Computed properties of PbZn5S6 (P3m1)

PbZn5S6 was modelled from CdZn5S6 (P3m1; itself made from ZnS by substitution) by replacing Cd by Pb.

Method
PBE: plane-wave DFT (GPAW), gave the structure
PBE0: hybrid DFT (VASP), at the PBE geometry
MACE-MPA-0+D3(BJ): machine-learned potential, relaxed for itself

Computing times, on virtual CPUs of a shared server
Method | k-points | One run
PBE (GPAW) | 7×7×1 | 2.8 min on 2 CPUs
PBE0 (VASP) | 4×4×1 | not given
MACE-MPA-0+D3(BJ) | n/a | under 1 s on 1 CPU
One run is the wall time to compute the 12-atom cell from scratch, at fixed geometry with those k-points, plus any analysis of its bands, orbitals and charges, which differs between methods.

A machine-learned potential finds that this structure, once disturbed, distorts and gains at least 23 meV per atom. Spin-orbit coupling is left out of the properties listed below, though the crystal holds Pb. The formation energy's elemental references include the S8 molecule.

Properties
Band gap (eV): PBE gives 0.70, PBE0 gives 2.16
Formation energy (eV/atom): PBE gives −0.712, MACE-MPA-0+D3(BJ) gives −0.760
Volume per atom (Å³): PBE gives 22.14, MACE-MPA-0+D3(BJ) gives 21.32
Harmonic-mean electron mass (m_e): PBE gives 0.976

In PBE the gap is indirect; the valence edge is mainly S p; the conduction edge is mainly Pb p and S p. mBJ in the program VASP has no result, as it failed a test of convergence.

Stability
At 0 K, MACE-MPA-0+D3(BJ) finds a vibration that is very soft or unstable.

Structure
The crystal is trigonal, P3m1 (No. 156), with a = 3.889 Å, c = 20.280 Å. Its sites are S 1c (2/3, 1/3, 0.0230), 1a (0, 0, 0.5608), 1a (0, 0, 0.1783), 1c (2/3, 1/3, 0.7148), 1b (1/3, 2/3, 0.4078), 1b (1/3, 2/3, 0.8687); Zn 1c (2/3, 1/3, 0.1411), 1a (0, 0, 0.6791), 1c (2/3, 1/3, 0.8331), 1b (1/3, 2/3, 0.5256), 1b (1/3, 2/3, 0.9873); Pb 1a (0, 0, 0.3303).